Relaxed structures: CoPSe

In CoPSe, one P atom in 8 was replaced by Si, S or As. All runs used one cell of 24 atoms, in which the atoms and the lattice relaxed.

CoPSe (Pca21), relaxed in r2SCAN:
{"group": "Pca2_1", "cell": {"a": 5.577, "b": 5.614, "c": 5.566}, "sites": [["Co", "4a", 0.0126, 0.2338, 0.4995], ["P", "4a", 0.12, 0.1228, 0.8749], ["Se", "4a", 0.1177, 0.637, 0.6121]]}

Si substituting for P in CoPSe (Pca21), 1 in 8, relaxed in r2SCAN:
24
Lattice="-5.5927 -0.0007 -5.5805 5.5838 0.0127 -5.5715 -0.0023 -5.6299 5.582" pbc="T T T"
Co -0.099 -1.35 -8.352
P -0.677 -0.695 -6.278
Co 0.056 -4.296 -5.617
Co -2.731 -1.31 -5.575
Co 2.857 -1.304 -5.573
Se -2.141 -3.583 -4.953
Se 0.646 -2.046 -4.948
Si 0.673 -4.936 -3.482
P -2.14 -0.679 -3.48
P 3.473 -0.683 -3.477
Co -2.876 -4.31 -2.786
Co 2.761 -4.29 -2.771
Co -0.082 -1.305 -2.785
Se 4.938 -3.577 -2.168
Se -3.465 -2.04 -2.163
Se 2.136 -2.037 -2.16
Se -0.678 -3.56 -2.147
P -3.479 -4.933 -0.684
P 2.12 -4.925 -0.704
P -0.675 -0.684 -0.694
Co 0.067 -4.311 0.004
Se -2.141 -3.587 0.633
Se 0.65 -2.036 0.634
P 0.672 -4.937 2.089

Si substituting for P in CoPSe (Pca21), 1 in 8, relaxed in PBEsol:
24
Lattice="-5.534 -0.0004 -5.5222 5.5212 0.0191 -5.5094 -0.0034 -5.5645 5.5253" pbc="T T T"
Co -0.099 -1.338 -8.258
P -0.688 -0.67 -6.221
Co 0.045 -4.228 -5.554
Co -2.708 -1.299 -5.511
Co 2.819 -1.292 -5.508
Se -2.113 -3.527 -4.886
Se 0.646 -2.029 -4.881
Si 0.682 -4.889 -3.46
P -2.101 -0.658 -3.454
P 3.449 -0.658 -3.451
Co -2.846 -4.248 -2.754
Co -0.078 -1.296 -2.753
Co 2.732 -4.223 -2.732
Se -0.681 -3.508 -2.113
Se 4.87 -3.517 -2.129
Se -3.438 -2.026 -2.128
Se 2.101 -2.02 -2.123
P -3.46 -4.884 -0.689
P 2.077 -4.876 -0.706
P -0.686 -0.664 -0.698
Co 0.062 -4.251 0.009
Se -2.11 -3.533 0.638
Se 0.652 -2.023 0.64
P 0.679 -4.891 2.057

Si substituting for P in CoPSe (Pca21), 1 in 8, relaxed in r2SCAN+rVV10:
24
Lattice="-5.5757 -0.0009 -5.5635 5.5667 0.0127 -5.5545 -0.0023 -5.6104 5.565" pbc="T T T"
Co -0.097 -1.348 -8.327
P -0.677 -0.692 -6.261
Co 0.054 -4.278 -5.6
Co -2.724 -1.309 -5.558
Co 2.846 -1.303 -5.556
Se -2.133 -3.569 -4.936
Se 0.646 -2.041 -4.932
Si 0.673 -4.92 -3.473
P -2.131 -0.676 -3.471
P 3.464 -0.68 -3.468
Co -2.867 -4.292 -2.778
Co 2.753 -4.272 -2.762
Co -0.08 -1.304 -2.777
Se 4.92 -3.562 -2.159
Se -3.456 -2.035 -2.155
Se 2.128 -2.033 -2.152
Se -0.678 -3.545 -2.139
P -3.47 -4.916 -0.684
P 2.111 -4.909 -0.704
P -0.675 -0.681 -0.694
Co 0.066 -4.293 0.004
Se -2.133 -3.572 0.633
Se 0.65 -2.032 0.633
P 0.671 -4.921 2.082

S substituting for P in CoPSe (Pca21), 1 in 8, relaxed in r2SCAN:
24
Lattice="-5.5895 0.0007 -5.5818 5.5811 0.0115 -5.5734 -0.0012 -5.6228 5.5838" pbc="T T T"
Co -0.082 -1.302 -8.368
P -0.683 -0.687 -6.27
Co 0.062 -4.3 -5.583
Co -2.726 -1.309 -5.58
Co 2.858 -1.304 -5.575
Se 0.657 -2.028 -4.954
Se -2.141 -3.566 -4.947
S 0.658 -4.906 -3.476
P -2.116 -0.695 -3.487
P 3.444 -0.695 -3.485
Co -2.863 -4.309 -2.795
Co 2.72 -4.296 -2.783
Co -0.071 -1.319 -2.796
Se -3.45 -2.041 -2.162
Se -0.678 -3.563 -2.144
Se 4.911 -3.558 -2.145
Se 2.128 -2.038 -2.15
P -3.46 -4.931 -0.707
P 2.129 -4.927 -0.678
P -0.674 -0.697 -0.703
Co 0.071 -4.307 -0.007
Se -2.136 -3.577 0.623
Se 0.657 -2.043 0.623
P 0.668 -4.929 2.093

S substituting for P in CoPSe (Pca21), 1 in 8, relaxed in PBEsol:
24
Lattice="-5.5224 0.0011 -5.5146 5.5204 0.0031 -5.5126 0 -5.5476 5.5157" pbc="T T T"
Co -0.067 -1.289 -8.278
P -0.684 -0.669 -6.213
Co 0.071 -4.246 -5.51
Co -2.691 -1.303 -5.517
Co 2.828 -1.301 -5.513
Se -2.096 -3.51 -4.879
Se 0.668 -2.018 -4.887
S 0.67 -4.861 -3.454
P -2.075 -0.678 -3.462
P 3.421 -0.68 -3.46
Co -2.823 -4.246 -2.764
Co 2.685 -4.246 -2.762
Co -0.066 -1.311 -2.764
Se -0.686 -3.498 -2.103
Se 4.844 -3.505 -2.111
Se -3.423 -2.029 -2.123
Se 2.093 -2.03 -2.115
P -3.43 -4.879 -0.714
P 2.094 -4.878 -0.688
P -0.678 -0.677 -0.709
Co 0.072 -4.244 -0.01
Se -2.095 -3.517 0.629
Se 0.666 -2.031 0.625
P 0.676 -4.875 2.054

S substituting for P in CoPSe (Pca21), 1 in 8, relaxed in r2SCAN+rVV10:
24
Lattice="-5.5714 0.0007 -5.5638 5.5636 0.0109 -5.556 -0.0012 -5.6024 5.5657" pbc="T T T"
Co -0.079 -1.299 -8.342
P -0.682 -0.684 -6.252
Co 0.062 -4.282 -5.564
Co -2.718 -1.307 -5.563
Co 2.848 -1.303 -5.558
Se -2.132 -3.551 -4.93
Se 0.658 -2.024 -4.936
S 0.658 -4.89 -3.467
P -2.108 -0.693 -3.478
P 3.435 -0.692 -3.476
Co -2.853 -4.29 -2.787
Co 2.711 -4.279 -2.776
Co -0.07 -1.317 -2.788
Se -3.442 -2.037 -2.153
Se -0.678 -3.547 -2.135
Se 4.894 -3.542 -2.136
Se 2.12 -2.034 -2.141
P -3.451 -4.914 -0.706
P 2.121 -4.91 -0.678
P -0.673 -0.694 -0.703
Co 0.07 -4.289 -0.008
Se -2.127 -3.561 0.623
Se 0.657 -2.038 0.622
P 0.668 -4.911 2.085

As substituting for P in CoPSe (Pca21), 1 in 8, relaxed in r2SCAN:
24
Lattice="-5.6043 0.0002 -5.5937 5.5921 0.0131 -5.5815 -0.0004 -5.6392 5.5943" pbc="T T T"
Co -0.102 -1.357 -8.366
P -0.684 -0.69 -6.285
Co 0.047 -4.297 -5.639
Co -2.739 -1.307 -5.587
Co 2.861 -1.303 -5.583
Se -2.149 -3.58 -4.96
Se 0.646 -2.036 -4.965
As 0.674 -4.944 -3.499
P -2.123 -0.687 -3.486
P 3.462 -0.693 -3.479
Co -2.876 -4.316 -2.794
Co 2.773 -4.296 -2.771
Co -0.078 -1.316 -2.793
Se 4.943 -3.588 -2.169
Se -3.468 -2.043 -2.168
Se 2.137 -2.04 -2.157
Se -0.699 -3.551 -2.131
P -3.478 -4.939 -0.706
P 2.133 -4.931 -0.687
P -0.677 -0.687 -0.702
Co 0.065 -4.318 0
Se -2.146 -3.592 0.633
Se 0.648 -2.051 0.629
P 0.676 -4.951 2.093

As substituting for P in CoPSe (Pca21), 1 in 8, relaxed in PBEsol:
24
Lattice="-5.5455 0.0001 -5.5357 5.5284 0.0179 -5.5186 -0.0004 -5.5731 5.5362" pbc="T T T"
Co -0.104 -1.346 -8.274
P -0.696 -0.668 -6.229
Co 0.039 -4.232 -5.576
Co -2.717 -1.297 -5.524
Co 2.824 -1.292 -5.519
Se -2.119 -3.523 -4.894
Se 0.646 -2.02 -4.9
As 0.677 -4.893 -3.471
P -2.086 -0.667 -3.461
P 3.436 -0.672 -3.453
Co -2.845 -4.255 -2.763
Co -0.075 -1.307 -2.761
Co 2.744 -4.232 -2.735
Se -0.706 -3.495 -2.093
Se 4.878 -3.532 -2.132
Se -3.442 -2.029 -2.133
Se 2.101 -2.024 -2.119
P -3.457 -4.891 -0.712
P 2.094 -4.881 -0.688
P -0.686 -0.667 -0.707
Co 0.061 -4.258 0.003
Se -2.114 -3.538 0.638
Se 0.65 -2.039 0.635
P 0.685 -4.904 2.058

As substituting for P in CoPSe (Pca21), 1 in 8, relaxed in r2SCAN+rVV10:
24
Lattice="-5.5868 0.0003 -5.5764 5.5744 0.0134 -5.564 -0.0004 -5.6194 5.5771" pbc="T T T"
Co -0.1 -1.354 -8.341
P -0.684 -0.687 -6.267
Co 0.046 -4.278 -5.62
Co -2.732 -1.305 -5.569
Co 2.851 -1.301 -5.566
Se -2.14 -3.564 -4.943
Se 0.646 -2.031 -4.948
As 0.674 -4.928 -3.49
P -2.115 -0.684 -3.477
P 3.453 -0.69 -3.47
Co -2.866 -4.297 -2.785
Co 2.765 -4.277 -2.762
Co -0.076 -1.314 -2.784
Se 4.926 -3.573 -2.16
Se -3.459 -2.038 -2.159
Se -0.698 -3.536 -2.123
Se 2.128 -2.035 -2.148
P -3.469 -4.922 -0.705
P 2.124 -4.914 -0.686
P -0.677 -0.684 -0.701
Co 0.064 -4.299 0
Se -2.137 -3.577 0.632
Se 0.648 -2.046 0.629
P 0.676 -4.934 2.085
